Relaxed structures: Ni4SiGe3

Biaxial strain was applied to Ni4SiGe3 in the (100) plane. Positive strain is tensile. Indices refer to the conventional cell of the ordered crystal (Pm). The atoms and the rest of the lattice relaxed, so that the only stress is the imposed one.

Ni4SiGe3 (Pm), relaxed in r2SCAN (VASP):
{"group": "Pm", "cell": {"a": 5.287, "b": 3.396, "c": 5.764, "beta": 90.02}, "sites": [["Ge", "1a", 0.1871, 0, 0.5856], ["Ge", "1a", 0.6866, 0, 0.9187], ["Ge", "1b", 0.8094, 0.5, 0.4135], ["Ni", "1a", 0.0154, 0, 0.1867], ["Ni", "1a", 0.4979, 0, 0.3018], ["Ni", "1b", 0.4917, 0.5, 0.6953], ["Ni", "1b", 0.9994, 0.5, 0.8158], ["Si", "1b", 0.3125, 0.5, 0.0826]]}

Ni4SiGe3 (Pm), relaxed in LDA (SIESTA):
{"group": "Pm", "cell": {"a": 5.26, "b": 3.366, "c": 5.634, "beta": 90.11}, "sites": [["Ge", "1a", 0.185, 0, 0.5901], ["Ge", "1a", 0.686, 0, 0.9149], ["Ge", "1b", 0.8101, 0.5, 0.4087], ["Ni", "1a", 0.0196, 0, 0.1834], ["Ni", "1a", 0.4987, 0, 0.3053], ["Ni", "1b", 0.4892, 0.5, 0.6913], ["Ni", "1b", 0.9975, 0.5, 0.82], ["Si", "1b", 0.3139, 0.5, 0.0862]]}

Ni4SiGe3 (Pm), -0.8% biaxial strain in the (100) plane, relaxed in r2SCAN (VASP):
{"group": "Pm", "cell": {"a": 5.324, "b": 3.369, "c": 5.717, "beta": 90.05}, "sites": [["Ge", "1a", 0.1862, 0, 0.5855], ["Ge", "1a", 0.6861, 0, 0.9192], ["Ge", "1b", 0.8101, 0.5, 0.4136], ["Ni", "1a", 0.0161, 0, 0.1855], ["Ni", "1a", 0.4977, 0, 0.3034], ["Ni", "1b", 0.4914, 0.5, 0.6936], ["Ni", "1b", 0.9991, 0.5, 0.817], ["Si", "1b", 0.3134, 0.5, 0.0821]]}

Ni4SiGe3 (Pm), -0.8% biaxial strain in the (100) plane, relaxed in PBEsol (Quantum ESPRESSO):
{"group": "Pm", "cell": {"a": 5.321, "b": 3.365, "c": 5.656, "beta": 90.09}, "sites": [["Ge", "1a", 0.1847, 0, 0.5879], ["Ge", "1a", 0.6848, 0, 0.917], ["Ge", "1b", 0.8114, 0.5, 0.4111], ["Ni", "1a", 0.018, 0, 0.1833], ["Ni", "1a", 0.4993, 0, 0.3065], ["Ni", "1b", 0.49, 0.5, 0.6906], ["Ni", "1b", 0.9972, 0.5, 0.8193], ["Si", "1b", 0.3146, 0.5, 0.0843]]}

Ni4SiGe3 (Pm), -0.8% biaxial strain in the (100) plane, relaxed in LDA (SIESTA):
{"group": "Pm", "cell": {"a": 5.303, "b": 3.339, "c": 5.589, "beta": 90.17}, "sites": [["Ge", "1a", 0.1844, 0, 0.5899], ["Ge", "1a", 0.6859, 0, 0.9154], ["Ge", "1b", 0.8105, 0.5, 0.4091], ["Ni", "1a", 0.0203, 0, 0.1825], ["Ni", "1a", 0.4984, 0, 0.3069], ["Ni", "1b", 0.4887, 0.5, 0.6897], ["Ni", "1b", 0.9972, 0.5, 0.821], ["Si", "1b", 0.3146, 0.5, 0.0856]]}

Ni4SiGe3 (Pm), -1.6% biaxial strain in the (100) plane, relaxed in r2SCAN (VASP):
{"group": "Pm", "cell": {"a": 5.367, "b": 3.342, "c": 5.67, "beta": 90.09}, "sites": [["Ge", "1a", 0.1855, 0, 0.5853], ["Ge", "1a", 0.6858, 0, 0.9197], ["Ge", "1b", 0.8105, 0.5, 0.4139], ["Ni", "1a", 0.0169, 0, 0.1845], ["Ni", "1a", 0.4973, 0, 0.3049], ["Ni", "1b", 0.491, 0.5, 0.6921], ["Ni", "1b", 0.9989, 0.5, 0.8181], ["Si", "1b", 0.3141, 0.5, 0.0815]]}

Ni4SiGe3 (Pm), -1.6% biaxial strain in the (100) plane, relaxed in PBEsol (Quantum ESPRESSO):
{"group": "Pm", "cell": {"a": 5.372, "b": 3.338, "c": 5.61, "beta": 90.14}, "sites": [["Ge", "1a", 0.1843, 0, 0.5877], ["Ge", "1a", 0.685, 0, 0.9175], ["Ge", "1b", 0.8114, 0.5, 0.4116], ["Ni", "1a", 0.019, 0, 0.1824], ["Ni", "1a", 0.4987, 0, 0.3079], ["Ni", "1b", 0.4893, 0.5, 0.6893], ["Ni", "1b", 0.997, 0.5, 0.8202], ["Si", "1b", 0.3152, 0.5, 0.0835]]}

Ni4SiGe3 (Pm), -1.6% biaxial strain in the (100) plane, relaxed in LDA (SIESTA):
{"group": "Pm", "cell": {"a": 5.358, "b": 3.312, "c": 5.544, "beta": 90.24}, "sites": [["Ge", "1a", 0.1838, 0, 0.5895], ["Ge", "1a", 0.6863, 0, 0.9161], ["Ge", "1b", 0.8102, 0.5, 0.4095], ["Ni", "1a", 0.0216, 0, 0.1816], ["Ni", "1a", 0.4977, 0, 0.3083], ["Ni", "1b", 0.4881, 0.5, 0.6882], ["Ni", "1b", 0.997, 0.5, 0.8221], ["Si", "1b", 0.3153, 0.5, 0.0846]]}

Ni4SiGe3 (Pm), -2.4% biaxial strain in the (100) plane, relaxed in r2SCAN (VASP):
{"group": "Pm", "cell": {"a": 5.428, "b": 3.315, "c": 5.624, "beta": 90.17}, "sites": [["Ge", "1a", 0.185, 0, 0.5851], ["Ge", "1a", 0.6863, 0, 0.9205], ["Ge", "1b", 0.8102, 0.5, 0.4142], ["Ni", "1a", 0.0183, 0, 0.1834], ["Ni", "1a", 0.4961, 0, 0.3064], ["Ni", "1b", 0.4906, 0.5, 0.6908], ["Ni", "1b", 0.9988, 0.5, 0.8191], ["Si", "1b", 0.3148, 0.5, 0.0806]]}

Ni4SiGe3 (Pm), -2.4% biaxial strain in the (100) plane, relaxed in PBEsol (Quantum ESPRESSO):
{"group": "Pm", "cell": {"a": 5.434, "b": 3.311, "c": 5.565, "beta": 90.23}, "sites": [["Ge", "1a", 0.1839, 0, 0.5874], ["Ge", "1a", 0.6857, 0, 0.9186], ["Ge", "1b", 0.8108, 0.5, 0.4118], ["Ni", "1a", 0.0205, 0, 0.1817], ["Ni", "1a", 0.4976, 0, 0.309], ["Ni", "1b", 0.489, 0.5, 0.688], ["Ni", "1b", 0.9968, 0.5, 0.8212], ["Si", "1b", 0.3157, 0.5, 0.0824]]}

Ni4SiGe3 (Pm), -2.4% biaxial strain in the (100) plane, relaxed in LDA (SIESTA):
{"group": "Pm", "cell": {"a": 5.418, "b": 3.285, "c": 5.499, "beta": 90.32}, "sites": [["Ge", "1a", 0.1837, 0, 0.5892], ["Ge", "1a", 0.6869, 0, 0.917], ["Ge", "1b", 0.8097, 0.5, 0.4099], ["Ni", "1a", 0.0229, 0, 0.181], ["Ni", "1a", 0.4968, 0, 0.3094], ["Ni", "1b", 0.4877, 0.5, 0.6869], ["Ni", "1b", 0.9967, 0.5, 0.8231], ["Si", "1b", 0.3157, 0.5, 0.0835]]}

Ni4SiGe3 (Pm), -2.4% biaxial strain in the (100) plane, other dimensions held, relaxed in r2SCAN (VASP):
{"group": "Pm", "cell": {"a": 5.288, "b": 3.315, "c": 5.624, "beta": 90.02}, "sites": [["Ge", "1a", 0.1839, 0, 0.5856], ["Ge", "1a", 0.6841, 0, 0.9192], ["Ge", "1b", 0.8121, 0.5, 0.4135], ["Ni", "1a", 0.0176, 0, 0.1836], ["Ni", "1a", 0.4993, 0, 0.3063], ["Ni", "1b", 0.49, 0.5, 0.6909], ["Ni", "1b", 0.9975, 0.5, 0.8189], ["Si", "1b", 0.3156, 0.5, 0.0821]]}

Ni4SiGe3 (Pm), -2.4% biaxial strain in the (100) plane, other dimensions held, relaxed in PBEsol (Quantum ESPRESSO):
{"group": "Pm", "cell": {"a": 5.284, "b": 3.311, "c": 5.565, "beta": 90.05}, "sites": [["Ge", "1a", 0.1827, 0, 0.588], ["Ge", "1a", 0.6832, 0, 0.917], ["Ge", "1b", 0.8133, 0.5, 0.4111], ["Ni", "1a", 0.0194, 0, 0.1817], ["Ni", "1a", 0.5008, 0, 0.309], ["Ni", "1b", 0.4885, 0.5, 0.6882], ["Ni", "1b", 0.9955, 0.5, 0.8209], ["Si", "1b", 0.3166, 0.5, 0.0841]]}

Ni4SiGe3 (Pm), -2.4% biaxial strain in the (100) plane, other dimensions held, relaxed in LDA (SIESTA):
{"group": "Pm", "cell": {"a": 5.261, "b": 3.285, "c": 5.499, "beta": 90.11}, "sites": [["Ge", "1a", 0.1819, 0, 0.5894], ["Ge", "1a", 0.6838, 0, 0.9158], ["Ge", "1b", 0.8128, 0.5, 0.4094], ["Ni", "1a", 0.0218, 0, 0.1808], ["Ni", "1a", 0.5, 0, 0.3095], ["Ni", "1b", 0.4873, 0.5, 0.6872], ["Ni", "1b", 0.9955, 0.5, 0.8227], ["Si", "1b", 0.3171, 0.5, 0.0852]]}
